Relaxed structures: Sc3Al2N5

Films of Sc3Al2N5 with (100) faces were cut to different thicknesses. Each has the bulk's composition, and bare surfaces. Indices refer to the conventional cell of the ordered crystal (C2/m). On the cubic axes of the simpler crystal in which Al and Sc aren't told apart, (100) is of the type {310}. The in-plane lattice was held at the bulk's, and all atoms relaxed.

Sc3Al2N5 (C2/m), relaxed in PBE:
{"group": "C2/m", "cell": {"a": 9.627, "b": 4.415, "c": 6.791, "beta": 133.93}, "sites": [["Al", "4i", 0.1976, 0, 0.5945], ["N", "2b", 0, 0.5, 0], ["N", "4i", 0.0969, 0, 0.7812], ["N", "4i", 0.205, 0.5, 0.5909], ["Sc", "2a", 0, 0, 0], ["Sc", "4i", 0.0986, 0.5, 0.7956]]}

The (100) surface of Sc3Al2N5 (C2/m), 3.5 Å film, relaxed in PBE:
10
Lattice="6.7908 0 0 0 4.415 0 0 0 15.8428" pbc="T T F"
N 6.387 0 6.401
Al 6.452 2.207 6.62
Sc 1.352 0 7.612
N 1.292 2.207 7.592
N 3.34 0 7.921
Sc 3.34 2.207 7.921
Sc 5.328 0 8.231
N 5.388 2.207 8.251
Al 0.227 2.207 9.223
N 0.293 0 9.441

The (100) surface of Sc3Al2N5 (C2/m), 6.9 Å film, relaxed in PBE:
20
Lattice="6.7908 0 0 0 4.415 0 0 0 19.3093" pbc="T T F"
N 6.203 0 6.503
Al 6.332 2.207 6.76
Sc 1.372 0 7.2
N 1.335 2.207 7.265
N 3.288 0 8.132
Sc 3.282 2.207 8.071
Sc 5.366 0 8.422
N 5.459 2.207 8.464
N 0.675 0 9.293
Al 0.625 2.207 9.327
Al 2.604 0 9.983
N 2.554 2.207 10.016
N 4.561 0 10.845
Sc 4.653 2.207 10.887
Sc 6.738 0 11.238
N 6.731 2.207 11.177
N 1.894 0 12.044
Sc 1.856 2.207 12.109
Al 3.687 0 12.549
N 3.816 2.207 12.806

The (100) surface of Sc3Al2N5 (C2/m), 10.4 Å film, relaxed in PBE:
30
Lattice="6.7908 0 0 0 4.415 0 0 0 22.7757" pbc="T T F"
N 6.138 0 6.555
Al 6.271 2.207 6.805
Sc 1.304 0 7.263
N 1.271 2.207 7.306
Sc 3.236 2.207 7.996
N 3.253 0 8.094
Sc 5.323 0 8.514
N 5.434 2.207 8.552
N 0.659 0 9.347
Al 0.618 2.207 9.365
Al 2.6 0 10.023
N 2.531 2.207 9.987
N 4.551 0 10.742
Sc 4.629 2.207 10.702
Sc 6.679 0 11.388
N 6.679 2.207 11.388
N 2.018 0 12.034
Sc 1.939 2.207 12.074
Al 3.968 0 12.753
N 4.037 2.207 12.789
N 5.909 0 13.429
Al 5.951 2.207 13.411
N 1.134 2.207 14.224
Sc 1.245 0 14.262
N 3.315 0 14.681
Sc 3.332 2.207 14.78
Sc 5.264 0 15.513
N 5.298 2.207 15.47
Al 0.297 2.207 15.97
N 0.43 0 16.221

The (100) surface of Sc3Al2N5 (C2/m), 13.9 Å film, relaxed in PBE:
40
Lattice="6.7908 0 0 0 4.415 0 0 0 26.2421" pbc="T T F"
N 6.169 0 6.535
Al 6.303 2.207 6.789
Sc 1.336 0 7.241
N 1.303 2.207 7.281
Sc 3.262 2.207 7.995
N 3.278 0 8.091
Sc 5.349 0 8.476
N 5.452 2.207 8.52
N 0.687 0 9.333
Al 0.638 2.207 9.363
Al 2.627 0 10.001
N 2.56 2.207 9.979
N 4.562 0 10.747
Sc 4.647 2.207 10.714
Sc 6.683 0 11.335
N 6.713 2.207 11.295
N 2.031 0 12.081
Sc 1.945 2.207 12.094
Al 3.987 0 12.707
N 4.046 2.207 12.805
N 5.862 0 13.438
Al 5.921 2.207 13.535
Sc 1.173 0 14.148
N 1.086 2.207 14.161
N 3.195 0 14.947
Sc 3.225 2.207 14.907
Sc 5.261 0 15.529
N 5.346 2.207 15.495
Al 0.49 2.207 16.241
N 0.557 0 16.263
Al 2.479 0 16.879
N 2.43 2.207 16.909
N 4.456 0 17.722
Sc 4.559 2.207 17.766
Sc 6.646 0 18.247
N 6.63 2.207 18.151
N 1.814 0 18.961
Sc 1.781 2.207 19.001
Al 3.605 0 19.453
N 3.739 2.207 19.707
